Relaxed structures from a DFT study of Sc on Ge's site in GeTe (R3m)

They can include metastable forms and reference structures, such as a clean host or a free molecule. Learned potentials proposed many of the starting structures, and made any amorphous part.

A periodic cell (Ge24ScTe25, charge +1), relaxed in r2SCAN+rVV10:
50
Lattice="0 0 -10.8076 10.4285 6.0209 -3.6025 0 -12.0418 -3.6025" pbc="T T T"
Ge 8.306 -4.859 -14.443
Ge 10.387 -1.173 -14.434
Te 0.044 -9.663 -13.039
Te 6.296 1.225 -12.957
Te 8.416 4.856 -12.979
Te 2.111 -6.036 -12.949
Te 6.263 -6.027 -12.928
Te 4.195 -2.407 -12.942
Te 8.358 -2.407 -12.932
Ge 6.145 -3.573 -10.9
Ge 10.408 -3.622 -10.866
Ge 4.177 -0.007 -10.852
Ge 8.311 -0.017 -10.86
Ge 4.149 -7.26 -10.845
Ge 2.07 -3.621 -10.847
Ge 6.228 3.592 -10.84
Ge 10.375 3.605 -10.841
Te 2.088 -1.159 -9.439
Te 2.101 -8.43 -9.317
Te 0.029 -4.804 -9.329
Te 4.179 -4.798 -9.338
Te 8.36 -4.809 -9.34
Te 6.26 -1.182 -9.347
Te 4.193 2.416 -9.317
Te 8.344 2.411 -9.324
Ge 10.41 1.082 -7.297
Ge 8.324 4.803 -7.285
Ge 2.077 -6.026 -7.238
Ge 6.25 -6.025 -7.235
Ge 4.183 -2.465 -7.235
Ge 8.332 -2.427 -7.246
Ge 2.08 1.195 -7.225
Ge 6.221 1.193 -7.246
Te 4.208 -7.209 -5.753
Te 0.021 -7.21 -5.736
Te 2.1 -3.604 -5.731
Te 6.285 -3.598 -5.725
Te 0.006 0.003 -5.716
Te 4.186 0.005 -5.713
Te 8.368 -0.008 -5.735
Te 6.268 3.614 -5.721
Ge 4.261 2.456 -3.753
Ge 4.141 -4.843 -3.659
Ge 2.064 -1.216 -3.662
Ge 2.085 -8.428 -3.645
Ge 6.249 -1.213 -3.631
Ge 8.34 2.398 -3.633
Te 2.083 1.202 -2.157
Te 0.015 -2.403 -2.135
Sc 0.022 0.009 -0.385

A periodic cell (Ge24ScTe25, charge -1), relaxed in r2SCAN+rVV10:
50
Lattice="0 0 -10.8076 10.4285 6.0209 -3.6025 0 -12.0418 -3.6025" pbc="T T T"
Ge 8.387 -4.834 -14.5
Ge 10.417 -1.178 -14.424
Te 0.04 -9.665 -12.933
Te 2.115 -6.029 -12.932
Te 6.274 -6.039 -12.895
Te 4.188 -2.396 -12.927
Te 8.363 -2.409 -12.92
Te 6.242 1.203 -12.856
Te 8.337 4.813 -12.946
Te 10.41 -6.03 -12.847
Ge 4.19 -7.257 -10.862
Ge 6.184 -3.597 -10.869
Ge 4.212 0.029 -10.923
Ge 8.307 0.018 -10.857
Ge 2.062 -3.577 -10.835
Ge 6.193 3.573 -10.825
Te 2.093 -8.451 -9.275
Te 0.017 -4.787 -9.317
Te 4.184 -4.803 -9.311
Te 8.342 -4.839 -9.269
Te 2.079 -1.158 -9.329
Te 6.264 -1.171 -9.327
Te 4.148 2.394 -9.266
Te 8.337 2.432 -9.291
Ge 8.393 4.844 -7.392
Ge 0.016 -9.657 -7.28
Ge 6.262 -6.06 -7.293
Ge 0.01 -2.358 -7.295
Ge 10.404 1.135 -7.268
Ge 2.084 1.201 -7.293
Ge 6.242 1.231 -7.262
Ge 2.087 -6.041 -7.229
Ge 8.361 -2.451 -7.231
Ge 4.189 -2.429 -7.223
Te 0.019 -7.214 -5.719
Te 4.165 -7.234 -5.651
Te 2.095 -3.594 -5.717
Te 6.288 -3.616 -5.715
Te 4.155 0.016 -5.669
Te 8.356 0.007 -5.71
Te 10.407 3.621 -5.669
Te 1.983 -10.894 -5.636
Te 6.241 3.6 -5.632
Ge 4.309 2.489 -3.775
Sc 10.395 5.999 -3.81
Ge 2.132 -8.408 -3.717
Ge 4.169 -4.857 -3.654
Ge 2.068 -1.176 -3.679
Ge 8.314 2.429 -3.69
Ge 6.239 -1.195 -3.627

A periodic cell (Ge24ScTe25, net moment 1 μB), relaxed in r2SCAN+rVV10:
50
Lattice="0 0 -10.8076 10.4285 6.0209 -3.6025 0 -12.0418 -3.6025" pbc="T T T"
Ge 8.342 -4.847 -14.46
Ge 10.4 -1.172 -14.421
Te 0.036 -9.662 -12.972
Te 8.373 4.835 -12.956
Te 2.111 -6.034 -12.932
Te 6.269 -6.031 -12.908
Te 10.411 -6.029 -12.867
Te 4.186 -2.4 -12.925
Te 8.359 -2.408 -12.92
Te 6.263 1.212 -12.895
Ge 6.16 -3.577 -10.873
Ge 4.19 0.011 -10.873
Ge 10.406 3.634 -10.862
Ge 4.173 -7.258 -10.832
Ge 2.067 -3.597 -10.828
Ge 8.309 0.004 -10.848
Ge 6.209 3.583 -10.822
Te 2.083 -1.162 -9.367
Te 2.099 -8.441 -9.298
Te 0.019 -4.795 -9.316
Te 4.18 -4.797 -9.311
Te 8.351 -4.823 -9.3
Te 6.26 -1.174 -9.327
Te 4.161 2.402 -9.273
Te 8.341 2.427 -9.306
Ge 8.392 4.844 -7.36
Ge 10.407 1.103 -7.27
Ge 2.092 1.204 -7.26
Ge 0.002 -9.655 -7.25
Ge 2.079 -6.031 -7.216
Ge 6.242 -6.048 -7.244
Ge 4.186 -2.446 -7.218
Ge 8.345 -2.438 -7.225
Ge 6.236 1.219 -7.235
Te 0.015 -7.212 -5.714
Te 4.182 -7.221 -5.692
Te 2.093 -3.598 -5.717
Te 6.284 -3.609 -5.712
Te 4.171 0.017 -5.691
Te 8.359 -0.003 -5.71
Te 6.253 3.609 -5.663
Te 10.427 3.62 -5.7
Ge 4.319 2.493 -3.789
Ge 2.104 -8.422 -3.666
Ge 2.064 -1.189 -3.654
Ge 4.155 -4.848 -3.646
Ge 6.245 -1.206 -3.611
Ge 8.315 2.407 -3.644
Te 2.04 1.179 -2.091
Sc 0.008 0.001 -0.294

A periodic cell (Ge24ScTe25, charge -1), relaxed in r2SCAN+rVV10 with forces of up to 0.12 eV/Å left:
50
Lattice="0 0 -10.8076 10.4285 6.0209 -3.6025 0 -12.0418 -3.6025" pbc="T T T"
Ge 8.425 -4.783 -14.598
Ge 10.317 -1.079 -14.599
Ge 6.325 -1.236 -14.445
Te 0.022 -9.677 -13.028
Te 2.155 -6.008 -13.014
Te 6.356 -5.999 -13.048
Te 4.258 -2.473 -12.953
Te 8.432 -2.38 -12.989
Te 6.27 1.187 -12.913
Te 8.347 4.79 -12.942
Ge 4.276 -7.135 -11.14
Ge 8.221 0.043 -11.036
Ge 2.066 -3.603 -10.914
Ge 6.192 -3.596 -10.922
Ge 6.248 3.577 -10.938
Ge 4.232 -0.088 -10.801
Te 2.193 -8.231 -9.749
Te 6.216 -8.42 -9.382
Te 0.02 -4.79 -9.369
Te 4.209 -4.789 -9.423
Te 2.085 -1.205 -9.357
Te 6.337 -1.224 -9.364
Te 4.239 2.399 -9.381
Te 8.369 2.424 -9.353
Te 0.093 -11.971 -9.332
Te 8.315 -4.88 -9.223
Ge 3.362 -9.402 -7.56
Ge 6.384 -5.971 -7.411
Ge 10.406 1.064 -7.385
Ge 2.109 1.189 -7.36
Ge 8.355 -2.502 -7.295
Ge 0.02 -2.354 -7.25
Ge 4.167 -2.374 -7.25
Ge 6.206 1.251 -7.312
Ge 8.228 4.751 -7.303
Ge 0.721 -9.647 -7.227
Ge 2.053 -6.029 -7.196
Te 8.345 0.003 -5.811
Te 10.423 3.598 -5.764
Te 0.059 -7.261 -5.725
Te 4.118 -7.278 -5.748
Te 2.123 -3.572 -5.735
Te 6.292 -3.608 -5.736
Te 4.17 0.07 -5.749
Sc 10.327 5.948 -3.893
Ge 2.143 -8.361 -3.803
Ge 4.208 -4.889 -3.77
Ge 2.057 -1.239 -3.612
Ge 8.256 2.334 -3.627
Te 2.073 0.931 -1.755

A periodic cell (Ge49ScTe50, charge +1), relaxed in r2SCAN+rVV10:
100
Lattice="10.4285 -6.0209 -7.205 0 12.0418 -7.205 10.4285 6.0209 7.205" pbc="T T T"
Ge 10.446 3.57 -10.895
Ge 8.347 7.164 -10.87
Ge 12.543 7.163 -10.869
Te 10.441 -1.133 -9.398
Te 8.355 2.472 -9.4
Te 12.525 2.471 -9.402
Te 6.265 6.075 -9.387
Te 10.438 6.081 -9.38
Te 14.618 6.075 -9.387
Te 4.196 9.698 -9.391
Te 8.348 9.687 -9.372
Te 12.538 9.69 -9.375
Te 16.688 9.694 -9.387
Ge 10.448 1.15 -7.272
Ge 8.383 4.766 -7.272
Ge 12.506 4.768 -7.271
Ge 10.449 8.333 -7.272
Ge 6.286 8.376 -7.262
Ge 14.611 8.377 -7.265
Ge 4.19 11.983 -7.246
Ge 8.356 11.987 -7.233
Ge 12.538 11.986 -7.236
Ge 16.693 11.982 -7.242
Te 10.438 -3.569 -5.893
Te 8.361 0.062 -5.792
Te 12.526 0.06 -5.789
Te 6.253 3.667 -5.778
Te 10.441 3.666 -5.793
Te 14.631 3.667 -5.782
Te 4.18 7.29 -5.794
Te 8.361 7.269 -5.793
Te 12.527 7.267 -5.792
Te 16.707 7.287 -5.796
Te 2.026 10.942 -5.847
Te 6.264 10.893 -5.77
Te 10.444 10.881 -5.763
Te 14.617 10.893 -5.768
Te 18.849 10.942 -5.843
Ge 6.288 -1.261 -3.66
Ge 14.611 -1.267 -3.66
Ge 4.318 2.416 -3.734
Ge 16.566 2.423 -3.734
Ge 2.107 5.977 -3.667
Ge 10.445 5.973 -3.651
Ge 18.789 5.98 -3.667
Ge 4.193 9.591 -3.673
Ge 16.697 9.592 -3.669
Ge 10.449 13.065 -3.737
Ge 6.272 13.195 -3.667
Ge 14.62 13.196 -3.665
Ge 10.446 -1.21 -3.607
Ge 8.373 2.374 -3.63
Ge 12.518 2.375 -3.629
Ge 6.284 5.999 -3.64
Ge 14.608 6.001 -3.644
Ge 8.359 9.568 -3.645
Ge 12.538 9.569 -3.64
Te 2.09 1.258 -2.182
Te 6.284 1.276 -2.179
Te 10.442 1.265 -2.158
Te 14.599 1.274 -2.179
Te 18.788 1.257 -2.182
Te 4.199 4.882 -2.195
Te 8.359 4.881 -2.177
Te 12.525 4.883 -2.181
Te 16.686 4.886 -2.199
Te 6.261 8.491 -2.166
Te 10.442 8.48 -2.17
Te 14.626 8.488 -2.159
Te 8.361 12.087 -2.205
Te 12.523 12.088 -2.203
Te 10.44 15.74 -2.168
Ge 2.112 3.61 -0.054
Ge 6.259 3.559 -0.055
Ge 14.632 3.56 -0.061
Ge 18.778 3.611 -0.06
Ge 4.192 7.181 -0.054
Ge 10.448 10.79 -0.066
Ge 10.448 3.576 -0.028
Ge 8.36 7.181 -0.04
Ge 12.531 7.177 -0.037
Ge 16.701 7.185 -0.049
Ge 6.289 10.786 -0.05
Ge 14.608 10.786 -0.044
Ge 8.366 14.417 -0.048
Ge 12.527 14.422 -0.044
Te 4.178 2.478 1.427
Te 8.344 2.483 1.425
Te 12.544 2.481 1.425
Te 16.703 2.478 1.426
Te 6.271 6.088 1.431
Te 10.438 6.084 1.431
Te 14.611 6.086 1.433
Te 8.376 9.69 1.427
Te 12.506 9.687 1.429
Te 10.444 13.307 1.423
Ge 8.343 4.756 3.549
Ge 12.549 4.761 3.546
Ge 10.445 8.382 3.549
Sc 10.429 6.103 6.771

A periodic cell (Ge49ScTe50, net moment 1 μB), relaxed in r2SCAN+rVV10:
100
Lattice="10.4285 -6.0209 -7.205 0 12.0418 -7.205 10.4285 6.0209 7.205" pbc="T T T"
Ge 10.454 3.575 -10.915
Ge 8.361 7.17 -10.889
Ge 12.559 7.166 -10.888
Te 10.459 -1.134 -9.409
Te 8.37 2.48 -9.415
Te 12.541 2.479 -9.417
Te 6.272 6.084 -9.401
Te 10.459 6.089 -9.391
Te 14.639 6.085 -9.398
Te 4.203 9.705 -9.401
Te 8.36 9.699 -9.383
Te 12.551 9.694 -9.388
Te 16.709 9.696 -9.4
Ge 10.46 1.159 -7.291
Ge 8.382 4.766 -7.29
Ge 12.521 4.765 -7.296
Ge 10.457 8.344 -7.286
Ge 6.292 8.384 -7.272
Ge 14.628 8.386 -7.274
Ge 12.541 11.995 -7.247
Te 10.452 -3.556 -5.883
Te 2.059 10.937 -5.855
Te 8.372 0.066 -5.807
Te 12.542 0.063 -5.808
Te 6.256 3.675 -5.791
Te 10.454 3.674 -5.805
Te 14.655 3.674 -5.784
Te 4.194 7.291 -5.799
Te 8.372 7.274 -5.804
Te 12.543 7.274 -5.801
Te 16.72 7.291 -5.801
Te 6.278 10.899 -5.777
Te 10.449 10.889 -5.767
Te 14.633 10.907 -5.782
Te 18.852 10.94 -5.839
Ge 16.606 2.414 -3.754
Ge 10.449 13.088 -3.751
Ge 6.294 -1.253 -3.674
Ge 14.628 -1.264 -3.675
Ge 4.267 2.414 -3.744
Ge 8.361 2.375 -3.651
Ge 12.536 2.376 -3.653
Ge 2.115 5.973 -3.684
Ge 6.28 5.995 -3.656
Ge 10.453 5.987 -3.664
Ge 14.628 6.001 -3.662
Ge 18.809 5.976 -3.682
Ge 4.208 9.601 -3.689
Ge 8.358 9.587 -3.671
Ge 12.54 9.582 -3.666
Ge 16.706 9.601 -3.687
Ge 6.288 13.195 -3.696
Ge 14.624 13.202 -3.688
Ge 10.457 -1.196 -3.617
Te 2.06 1.262 -2.203
Te 6.287 1.277 -2.181
Te 10.451 1.281 -2.179
Te 14.62 1.28 -2.192
Te 18.854 1.262 -2.198
Te 4.211 4.88 -2.187
Te 8.371 4.886 -2.191
Te 12.537 4.889 -2.195
Te 16.704 4.885 -2.203
Te 6.27 8.498 -2.183
Te 10.454 8.496 -2.173
Te 14.635 8.5 -2.181
Te 8.387 12.087 -2.195
Te 12.532 12.096 -2.206
Te 10.453 15.744 -2.176
Ge 4.192 -0.056 -0.08
Ge 16.72 -0.053 -0.076
Ge 8.353 -0.041 -0.053
Ge 2.122 3.595 -0.078
Ge 6.262 3.554 -0.084
Ge 10.452 3.584 -0.05
Ge 14.645 3.567 -0.085
Ge 18.794 3.601 -0.09
Ge 4.203 7.192 -0.073
Ge 8.365 7.189 -0.067
Ge 12.536 7.193 -0.07
Ge 16.706 7.195 -0.067
Ge 6.301 10.795 -0.078
Ge 10.454 10.804 -0.108
Ge 14.608 10.797 -0.083
Ge 8.383 14.42 -0.061
Ge 12.545 14.421 -0.065
Te 4.204 2.47 1.425
Te 8.361 2.486 1.423
Te 12.552 2.487 1.411
Te 16.715 2.478 1.412
Te 6.283 6.094 1.42
Te 10.451 6.098 1.41
Te 14.621 6.097 1.418
Te 8.392 9.697 1.418
Te 12.53 9.691 1.428
Te 10.464 13.313 1.42
Ge 10.455 8.42 3.446
Ge 8.355 4.77 3.527
Ge 12.554 4.77 3.528
Sc 10.446 6.088 6.81

A periodic cell (Ge49ScTe50, charge +1), relaxed in r2SCAN+rVV10:
100
Lattice="10.4285 -6.0209 -7.205 0 12.0418 -7.205 10.4285 6.0209 7.205" pbc="T T T"
Ge 10.442 3.606 -10.871
Ge 8.36 7.245 -10.864
Ge 12.526 7.243 -10.865
Te 10.443 -1.189 -9.394
Te 8.362 2.416 -9.395
Te 12.528 2.418 -9.398
Te 6.273 6.029 -9.397
Te 10.442 6.032 -9.386
Te 14.613 6.031 -9.396
Te 4.193 9.634 -9.398
Te 16.691 9.634 -9.398
Te 8.362 9.655 -9.388
Te 12.528 9.651 -9.389
Ge 10.444 1.214 -7.261
Ge 8.372 4.831 -7.263
Ge 12.517 4.83 -7.261
Ge 6.275 8.431 -7.265
Ge 10.443 8.392 -7.27
Ge 14.612 8.429 -7.261
Te 10.446 -3.675 -5.866
Te 2.055 10.878 -5.868
Te 18.837 10.88 -5.87
Te 8.359 0.009 -5.783
Te 12.528 0.008 -5.784
Te 6.26 3.617 -5.781
Te 10.444 3.623 -5.798
Te 14.628 3.615 -5.777
Te 4.188 7.238 -5.786
Te 8.361 7.221 -5.801
Te 12.528 7.222 -5.798
Te 16.703 7.24 -5.788
Te 6.272 10.841 -5.79
Te 14.619 10.837 -5.789
Te 10.445 10.851 -5.777
Ge 6.279 -1.203 -3.655
Ge 10.446 -1.164 -3.652
Ge 14.608 -1.196 -3.654
Ge 4.306 2.485 -3.714
Ge 16.588 2.483 -3.709
Ge 2.097 6.035 -3.654
Ge 18.788 6.036 -3.655
Ge 4.195 9.639 -3.658
Ge 16.69 9.632 -3.653
Ge 10.443 13.099 -3.739
Ge 6.261 13.247 -3.658
Ge 14.625 13.245 -3.662
Ge 8.37 2.434 -3.634
Ge 12.512 2.43 -3.633
Ge 6.282 6.044 -3.637
Ge 10.444 6.037 -3.641
Ge 14.607 6.045 -3.638
Ge 8.345 9.625 -3.641
Ge 12.537 9.626 -3.638
Te 2.103 1.207 -2.178
Te 6.285 1.219 -2.196
Te 10.441 1.216 -2.164
Te 14.603 1.223 -2.197
Te 18.794 1.204 -2.174
Te 4.2 4.834 -2.194
Te 8.363 4.834 -2.178
Te 12.529 4.832 -2.177
Te 16.689 4.83 -2.194
Te 6.258 8.441 -2.173
Te 10.441 8.44 -2.179
Te 14.625 8.439 -2.174
Te 8.358 12.028 -2.203
Te 12.528 12.032 -2.201
Te 10.445 15.66 -2.184
Ge 14.621 3.614 -0.05
Ge 10.443 10.863 -0.053
Ge 4.202 0.002 -0.039
Ge 8.356 0.014 -0.033
Ge 12.532 0.015 -0.034
Ge 16.686 0.005 -0.044
Ge 2.099 3.639 -0.037
Ge 6.265 3.616 -0.049
Ge 10.441 3.637 -0.034
Ge 18.788 3.637 -0.039
Ge 4.189 7.232 -0.036
Ge 8.36 7.235 -0.041
Ge 12.524 7.237 -0.044
Ge 16.696 7.23 -0.038
Ge 14.601 10.848 -0.043
Ge 6.283 10.852 -0.042
Ge 8.347 14.46 -0.043
Ge 12.54 14.46 -0.042
Te 4.186 2.418 1.426
Te 8.357 2.428 1.425
Te 12.527 2.433 1.425
Te 16.702 2.419 1.42
Te 6.276 6.023 1.421
Te 10.444 6.038 1.423
Te 14.606 6.021 1.42
Te 8.368 9.646 1.42
Te 12.517 9.647 1.42
Te 10.445 13.26 1.419
Ge 8.343 4.812 3.547
Ge 12.544 4.811 3.548
Ge 10.443 8.45 3.56
Sc 10.458 6.009 6.757

A periodic cell (Ge24ScTe25, charge +1), relaxed in HSE06:
50
Lattice="0 0 -10.8076 10.4285 6.0209 -3.6025 0 -12.0418 -3.6025" pbc="T T T"
Ge 8.314 -4.859 -14.442
Ge 10.394 -1.186 -14.436
Te 0.043 -9.681 -13.051
Te 2.108 -6.037 -12.953
Te 6.291 1.221 -12.962
Te 8.435 4.865 -13.002
Te 6.263 -6.024 -12.938
Te 4.196 -2.405 -12.945
Te 8.358 -2.409 -12.941
Ge 6.141 -3.569 -10.897
Ge 10.41 -3.633 -10.86
Ge 8.311 -0.016 -10.856
Ge 4.148 -7.257 -10.839
Ge 2.074 -3.613 -10.835
Ge 4.17 -0.01 -10.84
Ge 6.239 3.596 -10.84
Ge 10.379 3.603 -10.84
Te 2.066 -1.148 -9.45
Te 2.104 -8.433 -9.319
Te 0.024 -4.811 -9.338
Te 4.184 -4.799 -9.344
Te 8.368 -4.823 -9.334
Te 6.261 -1.183 -9.349
Te 4.196 2.42 -9.324
Te 8.347 2.412 -9.333
Ge 10.413 1.079 -7.292
Ge 8.33 4.806 -7.283
Ge 2.079 -6.022 -7.231
Ge 6.254 -6.032 -7.221
Ge 4.174 -2.456 -7.233
Ge 8.342 -2.428 -7.233
Ge 2.077 1.198 -7.225
Ge 6.222 1.196 -7.235
Te 4.207 -7.211 -5.758
Te 0.016 -7.208 -5.741
Te 2.095 -3.602 -5.739
Te 6.28 -3.6 -5.736
Te 0.008 -0.002 -5.723
Te 4.178 0.011 -5.721
Te 8.371 -0.008 -5.743
Te 6.263 3.615 -5.729
Ge 4.141 -4.839 -3.652
Ge 2.062 -1.215 -3.657
Ge 4.269 2.46 -3.743
Ge 2.079 -8.433 -3.637
Ge 6.252 -1.214 -3.631
Ge 8.334 2.404 -3.621
Te 0.012 -2.385 -2.128
Te 2.068 1.188 -2.148
Sc 0.023 0.014 -0.376

A periodic cell (Ge24ScTe25, net moment 1 μB), relaxed in HSE06:
50
Lattice="0 0 -10.8076 10.4285 6.0209 -3.6025 0 -12.0418 -3.6025" pbc="T T T"
Ge 8.354 -4.84 -14.454
Ge 10.412 -1.18 -14.415
Te 0.041 -9.675 -12.993
Te 8.383 4.839 -12.973
Te 2.111 -6.035 -12.94
Te 6.281 -6.025 -12.932
Te 4.193 -2.402 -12.924
Te 8.364 -2.41 -12.931
Te 6.264 1.217 -12.906
Ge 6.149 -3.567 -10.873
Ge 4.182 0.013 -10.854
Ge 10.417 3.635 -10.856
Ge 4.174 -7.263 -10.813
Ge 10.419 -3.657 -10.82
Ge 2.067 -3.588 -10.814
Ge 8.316 0.005 -10.837
Ge 6.211 3.585 -10.814
Te 2.065 -1.146 -9.388
Te 2.101 -8.446 -9.312
Te 0.019 -4.802 -9.321
Te 4.177 -4.796 -9.328
Te 8.344 -4.84 -9.315
Te 6.257 -1.175 -9.336
Te 4.155 2.399 -9.277
Te 8.35 2.432 -9.327
Te 10.399 6.002 -9.258
Ge 8.398 4.845 -7.378
Ge 10.416 1.09 -7.272
Ge 2.078 1.199 -7.269
Ge 2.084 -6.023 -7.21
Ge 6.236 -6.047 -7.212
Ge 4.184 -2.438 -7.212
Ge 8.354 -2.439 -7.213
Ge 6.23 1.227 -7.212
Te 0.017 -7.209 -5.721
Te 4.185 -7.227 -5.706
Te 2.094 -3.591 -5.727
Te 6.28 -3.602 -5.718
Te 4.165 0.021 -5.713
Te 8.368 -0.006 -5.726
Te 10.408 3.627 -5.711
Te 6.247 3.607 -5.644
Sc 0 -12.04 -3.926
Ge 4.349 2.507 -3.804
Ge 2.1 -8.429 -3.647
Ge 4.162 -4.843 -3.634
Ge 2.046 -1.191 -3.619
Ge 6.254 -1.203 -3.608
Ge 8.309 2.404 -3.613
Te 2.027 1.169 -2.068

A periodic cell (Ge24ScTe25, charge -1), relaxed in HSE06:
50
Lattice="0 0 -10.8076 10.4285 6.0209 -3.6025 0 -12.0418 -3.6025" pbc="T T T"
Ge 8.398 -4.831 -14.498
Ge 10.422 -1.186 -14.417
Te 0.046 -9.675 -12.951
Te 8.341 4.814 -12.962
Te 4.136 -9.651 -12.872
Te 2.112 -6.033 -12.937
Te 6.283 -6.038 -12.912
Te 4.192 -2.396 -12.927
Te 8.363 -2.412 -12.932
Te 6.242 1.207 -12.862
Ge 4.197 -7.261 -10.851
Ge 6.186 -3.597 -10.861
Ge 4.216 0.034 -10.913
Ge 2.061 -3.57 -10.819
Ge 8.309 0.021 -10.846
Ge 6.191 3.572 -10.816
Te 2.09 -8.46 -9.281
Te 8.341 -4.859 -9.271
Te 0.013 -4.794 -9.329
Te 4.187 -4.806 -9.325
Te 6.263 -1.176 -9.333
Te 2.069 -1.141 -9.349
Te 8.341 2.441 -9.306
Te 6.244 -8.433 -9.233
Te 10.401 6.002 -9.245
Sc 10.386 -6.04 -7.417
Ge 8.4 4.848 -7.395
Ge 0.01 -9.67 -7.265
Ge 6.263 -6.058 -7.274
Ge 0.018 -2.354 -7.297
Ge 10.409 1.137 -7.26
Ge 2.076 1.199 -7.297
Ge 2.091 -6.036 -7.218
Ge 8.369 -2.457 -7.22
Ge 4.183 -2.426 -7.215
Ge 6.241 1.244 -7.248
Te 0.019 -7.212 -5.725
Te 4.166 -7.241 -5.66
Te 2.09 -3.589 -5.726
Te 6.285 -3.61 -5.725
Te 4.144 0.017 -5.682
Te 8.363 0.003 -5.724
Te 10.392 3.635 -5.666
Ge 4.327 2.495 -3.777
Ge 2.136 -8.41 -3.707
Ge 2.063 -1.179 -3.665
Ge 8.311 2.429 -3.676
Ge 4.171 -4.854 -3.642
Ge 6.244 -1.189 -3.618
Te 1.969 1.133 -2.026

A periodic cell (Ge24ScTe25, net moment 1 μB), relaxed in HSE06:
50
Lattice="0 0 -10.8076 10.4285 6.0209 -3.6025 0 -12.0418 -3.6025" pbc="T T T"
Ge 10.406 -1.151 -14.482
Ge 8.312 -4.839 -14.446
Te 0.032 -9.667 -13.054
Te 6.289 1.211 -12.972
Te 8.425 4.861 -13.003
Te 2.084 -6.035 -12.934
Te 6.255 -6.021 -12.942
Te 4.184 -2.419 -12.92
Te 8.333 -2.413 -12.909
Ge 6.127 -3.537 -10.954
Ge 2.118 -3.616 -10.88
Ge 10.406 -3.625 -10.866
Ge 8.356 -0.016 -10.907
Ge 4.142 -7.24 -10.844
Ge 4.184 -0.019 -10.841
Ge 6.235 3.597 -10.839
Ge 10.397 3.592 -10.842
Te 2.076 -1.164 -9.453
Te 2.093 -8.426 -9.321
Te 0.011 -4.822 -9.312
Te 4.155 -4.803 -9.302
Te 8.363 -4.818 -9.334
Te 6.247 -1.204 -9.332
Te 4.198 2.42 -9.319
Te 8.344 2.403 -9.341
Ge 2.099 -5.99 -7.285
Ge 4.209 -2.462 -7.275
Ge 8.36 -2.384 -7.28
Ge 8.343 4.813 -7.283
Ge 6.248 -6.015 -7.223
Ge 2.088 1.202 -7.223
Ge 6.233 1.181 -7.241
Te 4.195 -7.205 -5.767
Te 0 -7.213 -5.714
Te 2.081 -3.623 -5.705
Te 6.26 -3.606 -5.71
Te 0.007 0.002 -5.722
Te 4.181 0.001 -5.718
Te 8.35 -0.025 -5.7
Te 6.258 3.61 -5.735
Ge 4.284 2.47 -3.769
Ge 0.003 -4.973 -3.747
Ge 4.169 -4.804 -3.704
Ge 2.065 -1.222 -3.66
Ge 6.292 -1.215 -3.681
Ge 2.081 -8.414 -3.635
Ge 8.346 2.391 -3.619
Te 2.069 1.192 -2.155
Te 0.01 -2.395 -2.13
Sc 0.019 0.008 -0.404

A periodic cell (Ge24ScTe25, charge +1), relaxed in DD-RSH-CAM:
50
Lattice="0 0 -10.8076 10.4285 6.0209 -3.6025 0 -12.0418 -3.6025" pbc="T T T"
Ge 8.312 -4.861 -14.456
Ge 10.394 -1.186 -14.452
Te 0.043 -9.684 -13.036
Te 8.441 4.868 -12.983
Te 2.108 -6.034 -12.938
Te 6.261 -6.025 -12.925
Te 4.193 -2.404 -12.933
Te 8.358 -2.411 -12.93
Te 6.288 1.22 -12.948
Ge 4.149 -7.257 -10.855
Ge 6.146 -3.571 -10.912
Ge 10.411 -3.634 -10.877
Ge 4.169 -0.011 -10.852
Ge 8.311 -0.018 -10.872
Ge 6.24 3.597 -10.855
Ge 10.376 3.602 -10.854
Ge 2.075 -3.611 -10.846
Te 2.064 -1.147 -9.434
Te 2.103 -8.433 -9.306
Te 0.025 -4.812 -9.324
Te 4.188 -4.801 -9.33
Te 8.365 -4.82 -9.318
Te 6.263 -1.184 -9.334
Te 4.196 2.42 -9.311
Te 8.345 2.41 -9.32
Ge 10.413 1.083 -7.308
Ge 6.222 1.198 -7.251
Ge 8.332 4.808 -7.302
Ge 2.08 -6.024 -7.246
Ge 6.253 -6.033 -7.232
Ge 4.173 -2.457 -7.248
Ge 8.344 -2.428 -7.244
Ge 2.078 1.198 -7.239
Te 0.017 -7.212 -5.729
Te 4.205 -7.213 -5.744
Te 2.092 -3.6 -5.727
Te 6.279 -3.599 -5.722
Te 0.009 -0.001 -5.714
Te 4.178 0.01 -5.708
Te 8.371 -0.003 -5.728
Te 6.268 3.618 -5.716
Ge 4.266 2.458 -3.763
Ge 4.139 -4.838 -3.668
Ge 2.062 -1.213 -3.674
Ge 2.077 -8.433 -3.648
Ge 6.251 -1.213 -3.645
Ge 8.333 2.404 -3.632
Te 0.012 -2.389 -2.113
Te 2.071 1.19 -2.136
Sc 0.024 0.013 -0.366

A periodic cell (Ge24ScTe25, net moment 1 μB), relaxed in DD-RSH-CAM:
50
Lattice="0 0 -10.8076 10.4285 6.0209 -3.6025 0 -12.0418 -3.6025" pbc="T T T"
Ge 8.349 -4.843 -14.475
Ge 10.405 -1.186 -14.435
Te 0.042 -9.685 -12.975
Te 8.396 4.845 -12.957
Te 4.158 -9.639 -12.871
Te 2.108 -6.034 -12.921
Te 6.274 -6.029 -12.91
Te 4.191 -2.401 -12.91
Te 8.358 -2.412 -12.915
Te 6.262 1.214 -12.887
Ge 6.166 -3.579 -10.882
Ge 10.423 -3.646 -10.854
Ge 4.187 0.011 -10.875
Ge 8.309 0.003 -10.857
Ge 10.413 3.632 -10.878
Ge 4.174 -7.261 -10.841
Ge 2.066 -3.587 -10.826
Ge 6.216 3.586 -10.835
Te 2.058 -1.141 -9.372
Te 2.098 -8.446 -9.286
Te 6.261 -8.424 -9.251
Te 0.016 -4.805 -9.31
Te 4.185 -4.802 -9.309
Te 8.352 -4.841 -9.283
Te 6.259 -1.179 -9.317
Te 8.345 2.429 -9.304
Te 10.411 6.008 -9.259
Sc 10.427 -6.019 -7.499
Ge 8.398 4.846 -7.381
Ge 10.415 1.111 -7.281
Ge 2.089 1.205 -7.277
Ge 2.084 -6.026 -7.225
Ge 6.245 -6.045 -7.236
Ge 4.174 -2.44 -7.234
Ge 8.356 -2.444 -7.226
Ge 6.232 1.226 -7.24
Te 0.014 -7.211 -5.708
Te 4.183 -7.227 -5.686
Te 2.089 -3.593 -5.711
Te 6.275 -3.602 -5.707
Te 4.161 0.017 -5.686
Te 8.366 0.001 -5.708
Te 10.413 3.634 -5.678
Ge 4.324 2.491 -3.801
Ge 2.1 -8.425 -3.668
Ge 4.154 -4.845 -3.653
Ge 2.058 -1.194 -3.654
Ge 6.25 -1.2 -3.625
Ge 8.314 2.409 -3.639
Te 2.026 1.166 -2.062
